Relaxed structures: Al3GaSi2O10

In Al3GaSi2O10, every Ga atom was replaced by Sc, Y or In. Each began in the structure of Al3GaSi2O10, and the atoms and the lattice relaxed within its symmetry.

Al3GaSi2O10 (Pnn2), relaxed in r2SCAN+rVV10:
{"group": "Pnn2", "cell": {"a": 7.794, "b": 7.928, "c": 5.617}, "sites": [["Al", "2a", 0, 0, 0.7567], ["Al", "4c", 0.1293, 0.3623, 0.0005], ["Ga", "2a", 0, 0, 0.2409], ["O", "4c", 0.0734, 0.1409, 0.5065], ["O", "4c", 0.0794, 0.1391, 0.9906], ["O", "4c", 0.1039, 0.6004, 0.0039], ["O", "4c", 0.2315, 0.8648, 0.761], ["O", "4c", 0.2352, 0.8674, 0.2378], ["Si", "4c", 0.2473, 0.7492, 0.0008]]}

ScAl3Si2O10 (Pnn2), relaxed in PBEsol:
{"group": "Pnn2", "cell": {"a": 7.895, "b": 8.025, "c": 5.76}, "sites": [["Al", "2a", 0, 0, 0.7544], ["Al", "4c", 0.129, 0.3634, 0.9986], ["O", "4c", 0.0754, 0.1436, 0.9793], ["O", "4c", 0.077, 0.1419, 0.5183], ["O", "4c", 0.1042, 0.5997, 0.0052], ["O", "4c", 0.2363, 0.8611, 0.7624], ["O", "4c", 0.2373, 0.8677, 0.2363], ["Sc", "2a", 0, 0, 0.2389], ["Si", "4c", 0.2468, 0.7494, 0.0033]]}

ScAl3Si2O10 (Pnn2), relaxed in r2SCAN+rVV10:
{"group": "Pnn2", "cell": {"a": 7.86, "b": 7.992, "c": 5.747}, "sites": [["Al", "2a", 0, 0, 0.7546], ["Al", "4c", 0.1286, 0.3634, 0.9986], ["O", "4c", 0.0753, 0.143, 0.519], ["O", "4c", 0.0776, 0.1432, 0.978], ["O", "4c", 0.105, 0.6006, 0.0058], ["O", "4c", 0.2372, 0.8607, 0.7629], ["O", "4c", 0.2385, 0.8681, 0.2356], ["Sc", "2a", 0, 0, 0.2387], ["Si", "4c", 0.2485, 0.7496, 0.0035]]}

YAl3Si2O10 (Pnn2), unstable to distortion according to a learned potential, relaxed in PBEsol:
{"group": "Pnn2", "cell": {"a": 8.013, "b": 8.102, "c": 5.953}, "sites": [["Al", "2a", 0, 0, 0.7549], ["Al", "4c", 0.1249, 0.3626, 0.9961], ["O", "4c", 0.0694, 0.1481, 0.9632], ["O", "4c", 0.0779, 0.1396, 0.5329], ["O", "4c", 0.1074, 0.5981, 0.0068], ["O", "4c", 0.2459, 0.865, 0.2326], ["O", "4c", 0.2499, 0.3507, 0.2649], ["Si", "4c", 0.2493, 0.2472, 0.5057], ["Y", "2a", 0, 0, 0.2407]]}

YAl3Si2O10 (Pnn2), unstable to distortion according to a learned potential, relaxed in r2SCAN+rVV10:
{"group": "Pnn2", "cell": {"a": 7.969, "b": 8.061, "c": 5.95}, "sites": [["Al", "2a", 0, 0, 0.755], ["Al", "4c", 0.1245, 0.3624, 0.9961], ["O", "4c", 0.0727, 0.1471, 0.9616], ["O", "4c", 0.0748, 0.1413, 0.5336], ["O", "4c", 0.1086, 0.5994, 0.0078], ["O", "4c", 0.248, 0.8661, 0.2314], ["O", "4c", 0.2484, 0.3503, 0.2657], ["Si", "4c", 0.2465, 0.2477, 0.5062], ["Y", "2a", 0, 0, 0.24]]}

Al3InSi2O10 (Pnn2), relaxed in PBEsol:
{"group": "Pnn2", "cell": {"a": 7.908, "b": 8.052, "c": 5.84}, "sites": [["Al", "2a", 0, 0, 0.7561], ["Al", "4c", 0.1274, 0.3628, 0.9988], ["In", "2a", 0, 0, 0.2423], ["O", "4c", 0.0734, 0.1434, 0.5238], ["O", "4c", 0.077, 0.1448, 0.9706], ["O", "4c", 0.1063, 0.5994, 0.007], ["O", "4c", 0.2412, 0.8577, 0.7634], ["O", "4c", 0.2438, 0.8666, 0.234], ["Si", "4c", 0.2493, 0.749, 0.0033]]}

Al3InSi2O10 (Pnn2), relaxed in r2SCAN+rVV10:
{"group": "Pnn2", "cell": {"a": 7.869, "b": 8.012, "c": 5.82}, "sites": [["Al", "2a", 0, 0, 0.756], ["Al", "4c", 0.1272, 0.3627, 0.9988], ["In", "2a", 0, 0, 0.2417], ["O", "4c", 0.072, 0.1443, 0.5235], ["O", "4c", 0.0795, 0.1442, 0.9699], ["O", "4c", 0.1069, 0.6006, 0.008], ["O", "4c", 0.2415, 0.8577, 0.7638], ["O", "4c", 0.2446, 0.8677, 0.2334], ["Si", "4c", 0.249, 0.2494, 0.5037]]}

Al3InSi2O10 (Pnn2), held on the lattice of Al3GaSi2O10, relaxed in r2SCAN:
{"group": "Pnn2", "cell": {"a": 7.823, "b": 7.945, "c": 5.623}, "sites": [["Al", "2a", 0, 0, 0.7534], ["Al", "4c", 0.1269, 0.3644, 0.0008], ["In", "2a", 0, 0, 0.2409], ["O", "4c", 0.0705, 0.1504, 0.5205], ["O", "4c", 0.0842, 0.1453, 0.9686], ["O", "4c", 0.1061, 0.6018, 0.0153], ["O", "4c", 0.2338, 0.8609, 0.7601], ["O", "4c", 0.2456, 0.8739, 0.2338], ["Si", "4c", 0.2497, 0.7508, 0.0039]]}

Al3InSi2O10 (Pnn2), held on the lattice of Al3GaSi2O10, relaxed in PBEsol:
{"group": "Pnn2", "cell": {"a": 7.831, "b": 7.966, "c": 5.645}, "sites": [["Al", "2a", 0, 0, 0.7533], ["Al", "4c", 0.1272, 0.3645, 0.001], ["In", "2a", 0, 0, 0.2412], ["O", "4c", 0.0701, 0.151, 0.5204], ["O", "4c", 0.0835, 0.1456, 0.9689], ["O", "4c", 0.1059, 0.6011, 0.0154], ["O", "4c", 0.2329, 0.8618, 0.7596], ["O", "4c", 0.2457, 0.8745, 0.2338], ["Si", "4c", 0.2488, 0.7512, 0.0035]]}

Al3InSi2O10 (Pnn2), held on the lattice of Al3GaSi2O10, relaxed in r2SCAN+rVV10:
{"group": "Pnn2", "cell": {"a": 7.794, "b": 7.928, "c": 5.617}, "sites": [["Al", "2a", 0, 0, 0.7529], ["Al", "4c", 0.127, 0.3646, 0.0013], ["In", "2a", 0, 0, 0.2403], ["O", "4c", 0.069, 0.1517, 0.5197], ["O", "4c", 0.0856, 0.1452, 0.9681], ["O", "4c", 0.1064, 0.6023, 0.0173], ["O", "4c", 0.2328, 0.8615, 0.7598], ["O", "4c", 0.2467, 0.8758, 0.2332], ["Si", "4c", 0.2497, 0.2516, 0.504]]}
